Relaxed structures: InSe

The amount of Li in InSe was varied, by putting it in place of one In atom (site 1 of 2) in cells of 28, 16 and 8 atoms. In each cell the atoms and the lattice relaxed.

InSe (R3m), relaxed in HSE06+D3(BJ) (our DFT code):
{"group": "R3m", "cell": {"a": 3.971, "c": 24.797}, "sites": [["In", "3a", 0, 0, 0.0015], ["In", "3a", 0, 0, 0.8901], ["Se", "3a", 0, 0, 0.5055], ["Se", "3a", 0, 0, 0.7194]]}

InSe (R3m), relaxed in PBEsol+D3 (SIESTA):
{"group": "R3m", "cell": {"a": 4.02, "c": 24.168}, "sites": [["In", "3a", 0, 0, 0.1113], ["In", "3a", 0, 0, 0.9971], ["Se", "3a", 0, 0, 0.2773], ["Se", "3a", 0, 0, 0.4979]]}

Li substituting for In (site 1 of 2) in InSe (R3m), 7.14% Li, relaxed in rVV10 (our DFT code):
{"group": "R3", "cell": {"a": 10.965, "c": 24.55}, "sites": [["In", "3a", 0, 0, 0.2482], ["In", "9b", 0.0457, 0.8124, 0.9224], ["In", "9b", 0.0473, 0.8084, 0.8071], ["In", "9b", 0.1422, 0.4326, 0.2551], ["In", "9b", 0.1437, 0.4291, 0.1398], ["Li", "3a", 0, 0, 0.1155], ["Se", "3a", 0, 0, 0.4224], ["Se", "3a", 0, 0, 0.6417], ["Se", "9b", 0.0476, 0.8114, 0.3026], ["Se", "9b", 0.0479, 0.8083, 0.0939], ["Se", "9b", 0.1422, 0.4285, 0.6419], ["Se", "9b", 0.1429, 0.4291, 0.4231]]}

Li substituting for In (site 1 of 2) in InSe (R3m), 7.14% Li, relaxed in PBEsol+D3 (SIESTA):
{"group": "R3", "cell": {"a": 10.719, "c": 23.53}, "sites": [["In", "3a", 0, 0, 0.7671], ["In", "9b", 0.0441, 0.234, 0.5257], ["In", "9b", 0.0447, 0.235, 0.4089], ["In", "9b", 0.1449, 0.7155, 0.8583], ["In", "9b", 0.1458, 0.7134, 0.7415], ["Li", "3a", 0, 0, 0.8997], ["Se", "3a", 0, 0, 0.3538], ["Se", "3a", 0, 0, 0.5802], ["Se", "9b", 0.0482, 0.2388, 0.0202], ["Se", "9b", 0.0488, 0.2381, 0.2451], ["Se", "9b", 0.1375, 0.7167, 0.5735], ["Se", "9b", 0.1535, 0.7114, 0.3647]]}

Li substituting for In (site 1 of 2) in InSe (R3m), 12.5% Li, relaxed in rVV10 (our DFT code):
{"group": "R3m", "cell": {"a": 8.351, "c": 24.974}, "sites": [["In", "3a", 0, 0, 0.6701], ["In", "9b", 0.0158, 0.5079, 0.6049], ["In", "9b", 0.1758, 0.3516, 0.8249], ["Li", "3a", 0, 0, 0.4779], ["Se", "3a", 0, 0, 0.7821], ["Se", "3a", 0, 0, 0.9951], ["Se", "9b", 0.0289, 0.5145, 0.9934], ["Se", "9b", 0.1701, 0.3403, 0.1131]]}

Li substituting for In (site 1 of 2) in InSe (R3m), 12.5% Li, relaxed in LDA (GPAW):
{"group": "R3m", "cell": {"a": 8.056, "c": 24.183}, "sites": [["In", "3a", 0, 0, 0.1716], ["In", "9b", 0.0151, 0.5075, 0.1045], ["In", "9b", 0.1768, 0.3535, 0.3251], ["Li", "3a", 0, 0, 0.9804], ["Se", "3a", 0, 0, 0.2827], ["Se", "3a", 0, 0, 0.4951], ["Se", "9b", 0.0312, 0.5156, 0.494], ["Se", "9b", 0.1701, 0.3401, 0.6113]]}

Li substituting for In (site 1 of 2) in InSe (R3m), 12.5% Li, relaxed in r2SCAN+D3(BJ) (our DFT code):
{"group": "R3m", "cell": {"a": 8.187, "c": 24.839}, "sites": [["In", "3a", 0, 0, 0.1716], ["In", "9b", 0.0164, 0.5082, 0.1043], ["In", "9b", 0.1753, 0.3507, 0.3258], ["Li", "3a", 0, 0, 0.9794], ["Se", "3a", 0, 0, 0.2818], ["Se", "3a", 0, 0, 0.4936], ["Se", "9b", 0.0264, 0.5132, 0.491], ["Se", "9b", 0.1695, 0.339, 0.615]]}

Li substituting for In (site 1 of 2) in InSe (R3m), 12.5% Li, relaxed in HSE06+D3(BJ) (our DFT code):
{"group": "R3m", "cell": {"a": 8.071, "c": 24.446}, "sites": [["In", "3a", 0, 0, 0.3302], ["In", "9b", 0.0179, 0.509, 0.5084], ["In", "9b", 0.1762, 0.3523, 0.7293], ["Li", "3a", 0, 0, 0.5158], ["Se", "3a", 0, 0, 0.0041], ["Se", "3a", 0, 0, 0.2193], ["Se", "9b", 0.0113, 0.5057, 0.2195], ["Se", "9b", 0.1808, 0.3615, 0.3415]]}

Li substituting for In (site 1 of 2) in InSe (R3m), 12.5% Li, relaxed in PBEsol+D3 (SIESTA):
{"group": "R3m", "cell": {"a": 8.152, "c": 24.064}, "sites": [["In", "3a", 0, 0, 0.1688], ["In", "9b", 0.0176, 0.5088, 0.1045], ["In", "9b", 0.1774, 0.3549, 0.3237], ["Li", "3a", 0, 0, 0.9859], ["Se", "3a", 0, 0, 0.2819], ["Se", "3a", 0, 0, 0.4981], ["Se", "9b", 0.0318, 0.5159, 0.4949], ["Se", "9b", 0.1727, 0.3454, 0.6102]]}

Li substituting for In (site 1 of 2) in InSe (R3m), 25% Li, relaxed in rVV10 (our DFT code):
8
Lattice="-2.0483 3.5478 0 2.0483 3.5478 0 0 -2.3652 -15.0707" pbc="T T T"
In -1 1.168 -14.981
Se 1.048 2.35 -13.717
Se -1 1.168 -10.858
In -1 3.533 -9.478
Se 1.048 2.35 -7.637
Li -1 1.168 -6.71
Se -1 1.168 -4.07
In -1 3.533 -2.753

Li substituting for In (site 1 of 2) in InSe (R3m), 25% Li, relaxed in r2SCAN+D3(BJ) (our DFT code):
8
Lattice="-2.0041 3.4711 0 2.0041 3.4711 0 0 -2.3141 -15.013" pbc="T T T"
In -0.979 1.143 -14.965
Se 1.025 2.3 -13.73
Se -0.979 1.143 -10.756
In -0.979 3.457 -9.409
Se 1.025 2.3 -7.616
Li -0.979 1.143 -6.679
Se -0.979 1.143 -4.037
In -0.979 3.457 -2.742

Li substituting for In (site 1 of 2) in InSe (R3m), 25% Li, relaxed in HSE06+D3(BJ) (our DFT code):
8
Lattice="-1.9788 3.4275 0 1.9788 3.4275 0 0 -2.285 -14.7315" pbc="T T T"
In -0.966 1.128 -14.661
Se 1.012 2.271 -13.418
Se -0.966 1.128 -10.589
In -0.966 3.413 -9.243
Se 1.012 2.271 -7.461
Li -0.966 1.128 -6.558
Se -0.966 1.128 -3.996
In -0.966 3.413 -2.696

Li substituting for In (site 1 of 2) in InSe (R3m), 25% Li, relaxed in PBEsol+D3 (SIESTA):
8
Lattice="-1.9999 3.4638 0 1.9999 3.4638 0 0 -2.3092 -14.7019" pbc="T T T"
In -0.977 1.14 -14.575
Se 1.023 2.295 -13.308
Se -0.977 1.14 -10.668
In -0.977 3.449 -9.303
Se 1.023 2.295 -7.52
Li -0.977 1.14 -6.517
Se -0.977 1.14 -3.956
In -0.977 3.449 -2.639
